Relaxed structures: Al8PAs5Sb2

One point defect at a time was put into Al8PAs5Sb2: Al vacancy (site 1 of 8); As vacancy (site 4 of 5). The perfect cell has 32 atoms. Its lattice was held, and the atoms relaxed.

Al8PAs5Sb2 (Cm), relaxed in PBEsol:
{"group": "Cm", "cell": {"a": 26.749, "b": 4.078, "c": 7.064, "beta": 95.08}, "sites": [["Al", "2a", 0.1213, 0, 0.3875], ["Al", "2a", 0.1296, 0.5, 0.8642], ["Al", "2a", 0.255, 0, 0.7639], ["Al", "2a", 0.2559, 0.5, 0.2375], ["Al", "2a", 0.3729, 0.5, 0.6149], ["Al", "2a", 0.3745, 0, 0.1338], ["Al", "2a", 0.4926, 0.5, 0.9944], ["Al", "2a", 0.4985, 0, 0.5039], ["As", "2a", 0.0914, 0.5, 0.5356], ["As", "2a", 0.2225, 0.5, 0.904], ["As", "2a", 0.3469, 0, 0.7852], ["As", "2a", 0.4655, 0.5, 0.6502], ["As", "2a", 0.4666, 0, 0.1613], ["P", "2a", 0.3454, 0.5, 0.2782], ["Sb", "2a", 0.0914, 0, 0.027], ["Sb", "2a", 0.22, 0, 0.4082]]}

A neutral Al vacancy (site 1 of 8) in Al8PAs5Sb2 (Cm), 32-atom cell, spin-polarized, relaxed in PBEsol:
31
Lattice="-0.6239 -4.0784 7.0362 0.6239 -4.0784 -7.0362 13.3747 2.0392 -0.0035" pbc="T T T"
As 1.177 -4.084 -4.666
Al 3.671 -4.092 -4.372
As 11.241 -4.068 -3.783
Al 0.356 -2.055 -3.535
Sb 7.679 -2.05 -2.864
Al 10.328 -2.04 -2.728
P 4.182 -4.092 -1.959
Al 6.571 -4.094 -1.651
Al 6.621 0.01 -1.651
As 0.803 -6.197 -1.13
As 0.841 -1.945 -1.112
Al 3.284 -6.155 -0.935
Al 3.33 -2.012 -0.917
Sb 10.921 -2.036 -0.184
Sb 11.869 -6.111 -0.147
Al 0.185 -4.07 -0.034
As 7.422 -4.121 0.664
As 7.431 0.043 0.67
Al 9.932 -4.244 0.894
Al 9.932 0.168 0.891
As 3.904 -6.123 1.499
As 4.016 -2.035 1.52
Al 6.355 -6.12 1.655
Al 6.51 -2.038 1.689
As 0.652 -4.073 2.42
Al 3.111 -4.068 2.697
As 10.632 -4.091 3.26
Al -0.293 -2.024 3.487
Sb 7.199 -2.032 4.245
Al 9.872 -2.04 4.431
P 3.627 -4.073 5.079

A neutral As vacancy (site 4 of 5) in Al8PAs5Sb2 (Cm), 32-atom cell, spin-polarized, relaxed in PBEsol:
31
Lattice="-0.6239 -4.0784 7.0362 0.6239 -4.0784 -7.0362 13.3747 2.0392 -0.0035" pbc="T T T"
As 1.343 -4.096 -4.582
Al 3.821 -4.06 -4.364
As 11.19 -4.152 -3.742
Sb 7.717 -1.948 -2.899
Al 10.369 -2.064 -2.722
P 4.304 -4.058 -1.981
Al 6.697 -4.056 -1.727
Al 6.657 0.11 -1.496
As 0.877 -6.151 -1.121
As 1.014 -2.042 -1.126
Al 3.368 -6.094 -0.979
Al 3.477 -1.996 -0.949
Sb 10.882 -2.091 -0.162
Sb 10.763 -6.453 -0.028
Al 0.156 -4.061 0.041
Al 0.076 -0.073 0.063
As 7.443 -4.011 0.609
Al 9.889 -4.212 0.949
Al 9.341 -0.325 1.109
As 3.962 -6.075 1.464
As 4.232 -1.916 1.452
Al 6.798 -1.783 1.513
Al 6.41 -6.009 1.559
As 0.774 -4.045 2.442
Al 3.282 -3.963 2.65
As 10.672 -4.094 3.286
Al -0.218 -6.108 3.485
Al 13.065 -0.011 3.469
Sb 7.144 -2.038 4.134
Al 9.759 -2.098 4.436
P 3.685 -4.028 5.05

A neutral As vacancy (site 4 of 5) in Al8PAs5Sb2 (Cm), 32-atom cell, spin-polarized, relaxed in r2SCAN:
31
Lattice="-0.6258 -4.0839 7.0483 0.6258 -4.0839 -7.0483 13.3969 2.0419 -0.005" pbc="T T T"
As 1.342 -4.103 -4.589
Al 3.82 -4.064 -4.376
As 11.226 -4.164 -3.733
Sb 7.738 -1.976 -2.902
Al 10.391 -2.077 -2.726
P 4.311 -4.062 -1.987
Al 6.701 -4.068 -1.722
As 0.903 -6.163 -1.118
As 1.015 -2.05 -1.123
Al 3.385 -6.102 -0.976
Al 3.477 -1.999 -0.946
Sb 10.911 -2.109 -0.17
Sb 10.793 -6.425 -0.047
Al 0.158 -4.077 0.036
Al 0.084 -0.073 0.063
As 7.451 -4.009 0.612
Al 9.898 -4.21 0.96
Al 9.433 -0.312 1.106
As 3.961 -6.076 1.472
As 4.225 -1.919 1.457
Al 6.81 -1.779 1.519
Al 6.393 -5.963 1.598
As 0.753 -4.054 2.442
Al 3.254 -3.967 2.648
As 10.687 -4.111 3.296
Al -0.222 -6.122 3.498
Al -0.301 -2.056 3.492
Sb 7.152 -2.035 4.142
Al 9.769 -2.109 4.43
P 3.675 -4.036 5.047
Al 6.027 -3.991 5.479
